Relaxed structures: KAg2SbSe4

In KAg2SbSe4, every Ag atom was replaced by Cu or Au. Each began in the structure of KAg2SbSe4, and the atoms and the lattice relaxed within its symmetry.

KAg2SbSe4 (I-42m), relaxed in PBEsol (our DFT code):
{"group": "I-42m", "cell": {"a": 7.012, "c": 9.15}, "sites": [["Ag", "4d", 0, 0.5, 0.25], ["K", "2a", 0, 0, 0], ["Sb", "2b", 0, 0, 0.5], ["Se", "8i", 0.206, 0.206, 0.3398]]}

KAg2SbSe4 (I-42m), relaxed in rev-vdW-DF2 (VASP):
{"group": "I-42m", "cell": {"a": 7.203, "c": 8.759}, "sites": [["Ag", "4d", 0, 0.5, 0.25], ["K", "2a", 0, 0, 0], ["Sb", "2b", 0, 0, 0.5], ["Se", "8i", 0.2049, 0.2049, 0.3355]]}

KAg2SbSe4 (I-42m), relaxed in BEEF-vdW (VASP):
{"group": "I-42m", "cell": {"a": 7.318, "c": 9.197}, "sites": [["Ag", "4d", 0, 0.5, 0.25], ["K", "2a", 0, 0, 0], ["Sb", "2b", 0, 0, 0.5], ["Se", "8i", 0.2012, 0.2012, 0.3417]]}

KCu2SbSe4 (I-42m), relaxed in BEEF-vdW (VASP):
{"group": "I-42m", "cell": {"a": 6.701, "c": 9.967}, "sites": [["Cu", "4d", 0, 0.5, 0.25], ["K", "2a", 0, 0, 0], ["Sb", "2b", 0, 0, 0.5], ["Se", "8i", 0.2119, 0.2119, 0.3387]]}

KCu2SbSe4 (I-42m), relaxed in r2SCAN (our DFT code):
{"group": "I-42m", "cell": {"a": 6.552, "c": 9.832}, "sites": [["Cu", "4d", 0, 0.5, 0.25], ["K", "2a", 0, 0, 0], ["Sb", "2b", 0, 0, 0.5], ["Se", "8i", 0.2124, 0.2124, 0.338]]}

KCu2SbSe4 (I-42m), relaxed in HISS (our DFT code) (doubtful: it relaxed to a cell whose proportions differ from the given one's by over 8%):
{"group": "I-42m", "cell": {"a": 6.632, "c": 9.62}, "sites": [["Cu", "4d", 0, 0.5, 0.25], ["K", "2a", 0, 0, 0], ["Sb", "2b", 0, 0, 0.5], ["Se", "8i", 0.2086, 0.2086, 0.3423]]}

KCu2SbSe4 (I-42m), relaxed in HSE06 (our DFT code):
{"group": "I-42m", "cell": {"a": 6.624, "c": 9.768}, "sites": [["Cu", "4d", 0, 0.5, 0.25], ["K", "2a", 0, 0, 0], ["Sb", "2b", 0, 0, 0.5], ["Se", "8i", 0.2098, 0.2098, 0.3412]]}

KAu2SbSe4 (I-42m), unstable to distortion according to a learned potential, relaxed in rev-vdW-DF2 (VASP):
{"group": "I-42m", "cell": {"a": 7.25, "c": 8.203}, "sites": [["Au", "4d", 0, 0.5, 0.25], ["K", "2a", 0, 0, 0], ["Sb", "2b", 0, 0, 0.5], ["Se", "8i", 0.2118, 0.2118, 0.3009]]}

KAu2SbSe4 (I-42m), unstable to distortion according to a learned potential, relaxed in BEEF-vdW (VASP) (doubtful: it relaxed to a cell whose proportions differ from the given one's by over 8%):
{"group": "I-42m", "cell": {"a": 7.264, "c": 9.139}, "sites": [["Au", "4d", 0, 0.5, 0.25], ["K", "2a", 0, 0, 0], ["Sb", "2b", 0, 0, 0.5], ["Se", "8i", 0.2025, 0.2025, 0.3332]]}

KAu2SbSe4 (I-42m), unstable to distortion according to a learned potential, relaxed in r2SCAN (our DFT code) (doubtful: it relaxed to a cell whose proportions differ from the given one's by over 8%):
{"group": "I-42m", "cell": {"a": 7.074, "c": 9.112}, "sites": [["Au", "4d", 0, 0.5, 0.25], ["K", "2a", 0, 0, 0], ["Sb", "2b", 0, 0, 0.5], ["Se", "8i", 0.2041, 0.2041, 0.3348]]}

KAu2SbSe4 (I-42m), held on the lattice of KAg2SbSe4, relaxed in PBEsol (our DFT code):
{"group": "I-42m", "cell": {"a": 7.012, "c": 9.15}, "sites": [["Au", "4d", 0, 0.5, 0.25], ["K", "2a", 0, 0, 0], ["Sb", "2b", 0, 0, 0.5], ["Se", "8i", 0.2062, 0.2062, 0.3302]]}

KAu2SbSe4 (I-42m), held on the lattice of KAg2SbSe4, relaxed in BEEF-vdW (VASP):
{"group": "I-42m", "cell": {"a": 7.318, "c": 9.197}, "sites": [["Au", "4d", 0, 0.5, 0.25], ["K", "2a", 0, 0, 0], ["Sb", "2b", 0, 0, 0.5], ["Se", "8i", 0.2013, 0.2013, 0.3332]]}

KAu2SbSe4 (I-42m), held on the lattice of KAg2SbSe4, relaxed in r2SCAN (our DFT code):
{"group": "I-42m", "cell": {"a": 7.162, "c": 9.016}, "sites": [["Au", "4d", 0, 0.5, 0.25], ["K", "2a", 0, 0, 0], ["Sb", "2b", 0, 0, 0.5], ["Se", "8i", 0.2024, 0.2024, 0.3327]]}

KAu2SbSe4 (I-42m), held on the lattice of KAg2SbSe4, relaxed in HISS (our DFT code):
{"group": "I-42m", "cell": {"a": 7.118, "c": 9.266}, "sites": [["Au", "4d", 0, 0.5, 0.25], ["K", "2a", 0, 0, 0], ["Sb", "2b", 0, 0, 0.5], ["Se", "8i", 0.2007, 0.2007, 0.3424]]}

KAu2SbSe4 (I-42m), held on the lattice of KAg2SbSe4, relaxed in HSE06 (our DFT code):
{"group": "I-42m", "cell": {"a": 7.115, "c": 9.404}, "sites": [["Au", "4d", 0, 0.5, 0.25], ["K", "2a", 0, 0, 0], ["Sb", "2b", 0, 0, 0.5], ["Se", "8i", 0.2019, 0.2019, 0.3415]]}
